Relaxed structures: RuRh4

In RuRh4, a fraction x of the Ru atoms was replaced by Os. Every composition used one cell of 10 atoms with 2 of these sites, and the atoms and the lattice relaxed.

RuRh4 (C2/m), relaxed in r2SCAN (our DFT code):
{"group": "C2/m", "cell": {"a": 4.644, "b": 2.682, "c": 11.085, "beta": 98.02}, "sites": [["Rh", "4i", 0.1008, 0.5, 0.803], ["Rh", "4i", 0.2002, 0, 0.5997], ["Ru", "2a", 0, 0, 0]]}

RuRh4 (C2/m), relaxed in PBEsol (our DFT code):
{"group": "C2/m", "cell": {"a": 4.622, "b": 2.669, "c": 11.026, "beta": 98.04}, "sites": [["Rh", "4i", 0.1007, 0.5, 0.8027], ["Rh", "4i", 0.2001, 0, 0.5997], ["Ru", "2a", 0, 0, 0]]}

RuRh4 (C2/m), relaxed in TM (VASP):
{"group": "C2/m", "cell": {"a": 4.647, "b": 2.684, "c": 11.085, "beta": 98.03}, "sites": [["Rh", "4i", 0.1007, 0.5, 0.8026], ["Rh", "4i", 0.2001, 0, 0.5997], ["Ru", "2a", 0, 0, 0]]}

RuRh4 (C2/m), relaxed in r2SCAN+rVV10+SOC (our DFT code):
{"group": "C2/m", "cell": {"a": 4.631, "b": 2.675, "c": 11.053, "beta": 98.02}, "sites": [["Rh", "4i", 0.1008, 0.5, 0.8028], ["Rh", "4i", 0.2002, 0, 0.5997], ["Ru", "2a", 0, 0, 0]]}

RuRh4 (C2/m), relaxed in HSE06 (our DFT code):
{"group": "C2/m", "cell": {"a": 4.62, "b": 2.662, "c": 11.024, "beta": 98.01}, "sites": [["Rh", "4i", 0.102, 0.5, 0.8036], ["Rh", "4i", 0.1998, 0, 0.5997], ["Ru", "2a", 0, 0, 0]]}

RuRh4 (started in C2/m), relaxed in LDA (SIESTA):
{"group": "R-3m", "cell": {"a": 2.655, "c": 32.581}, "sites": [["Rh", "6c", 0, 0, 0.1999], ["Rh", "6c", 0, 0, 0.3992], ["Ru", "3a", 0, 0, 0]]}

OsRuRh8 (P2/m), relaxed in PBEsol (our DFT code):
{"group": "P2/m", "cell": {"a": 4.63, "b": 2.673, "c": 11.041, "beta": 98.06}, "sites": [["Os", "1a", 0, 0, 0], ["Rh", "2m", 0.2002, 0, 0.5988], ["Rh", "2m", 0.399, 0, 0.1979], ["Rh", "2n", 0.1003, 0.5, 0.8027], ["Rh", "2n", 0.2997, 0.5, 0.4001], ["Ru", "1e", 0.5, 0.5, 0]]}

OsRuRh8 (P2/m), relaxed in TM (VASP):
{"group": "P2/m", "cell": {"a": 4.652, "b": 2.685, "c": 11.096, "beta": 98.05}, "sites": [["Os", "1a", 0, 0, 0], ["Rh", "2m", 0.2002, 0, 0.5991], ["Rh", "2m", 0.3988, 0, 0.1978], ["Rh", "2n", 0.1003, 0.5, 0.8029], ["Rh", "2n", 0.2997, 0.5, 0.4], ["Ru", "1e", 0.5, 0.5, 0]]}

OsRuRh8 (P2/m), relaxed in r2SCAN+rVV10+SOC (our DFT code):
{"group": "P2/m", "cell": {"a": 4.638, "b": 2.678, "c": 11.068, "beta": 98.04}, "sites": [["Os", "1a", 0, 0, 0], ["Rh", "2m", 0.2002, 0, 0.5989], ["Rh", "2m", 0.3989, 0, 0.1978], ["Rh", "2n", 0.1004, 0.5, 0.8029], ["Rh", "2n", 0.2997, 0.5, 0.4], ["Ru", "1e", 0.5, 0.5, 0]]}

OsRuRh8 (P2/m), relaxed in HSE06 (our DFT code):
{"group": "P2/m", "cell": {"a": 4.626, "b": 2.667, "c": 11.038, "beta": 98.01}, "sites": [["Os", "1a", 0, 0, 0], ["Rh", "2m", 0.1994, 0, 0.5987], ["Rh", "2m", 0.3977, 0, 0.1969], ["Rh", "2n", 0.1012, 0.5, 0.8036], ["Rh", "2n", 0.3002, 0.5, 0.3998], ["Ru", "1e", 0.5, 0.5, 0]]}

OsRuRh8 (P2/m), relaxed in LDA (SIESTA):
{"group": "P2/m", "cell": {"a": 4.607, "b": 2.659, "c": 10.983, "beta": 98.05}, "sites": [["Os", "1a", 0, 0, 0], ["Rh", "2m", 0.2, 0, 0.599], ["Rh", "2m", 0.3989, 0, 0.1981], ["Rh", "2n", 0.1005, 0.5, 0.8024], ["Rh", "2n", 0.2999, 0.5, 0.4001], ["Ru", "1e", 0.5, 0.5, 0]]}

OsRh4 (C2/m), relaxed in r2SCAN (our DFT code):
{"group": "C2/m", "cell": {"a": 4.657, "b": 2.69, "c": 11.116, "beta": 98.06}, "sites": [["Os", "2a", 0, 0, 0], ["Rh", "4i", 0.1005, 0.5, 0.8025], ["Rh", "4i", 0.2002, 0, 0.5991]]}

OsRh4 (C2/m), relaxed in PBEsol (our DFT code):
{"group": "C2/m", "cell": {"a": 4.637, "b": 2.678, "c": 11.057, "beta": 98.07}, "sites": [["Os", "2a", 0, 0, 0], ["Rh", "4i", 0.1003, 0.5, 0.8021], ["Rh", "4i", 0.2001, 0, 0.5991]]}

OsRh4 (C2/m), relaxed in LDA (SIESTA):
{"group": "C2/m", "cell": {"a": 4.614, "b": 2.664, "c": 10.998, "beta": 98.06}, "sites": [["Os", "2a", 0, 0, 0], ["Rh", "4i", 0.1005, 0.5, 0.8018], ["Rh", "4i", 0.2, 0, 0.5992]]}
